Relaxed structures: CoCuSbAs

In CoCuSbAs, every Co atom was replaced by Fe, Ni, Rh or Ir. Each began in the structure of CoCuSbAs, and the atoms and the lattice relaxed within its symmetry.

IrCuSbAs (P3m1), held on the lattice of CoCuSbAs, relaxed in PBEsol (VASP):
{"group": "P3m1", "cell": {"a": 3.816, "c": 5.074}, "sites": [["As", "1c", "2/3", "1/3", 0.7559], ["Cu", "1a", 0, 0, 0.5033], ["Ir", "1a", 0, 0, 0.9867], ["Sb", "1b", "1/3", "2/3", 0.2541]]}
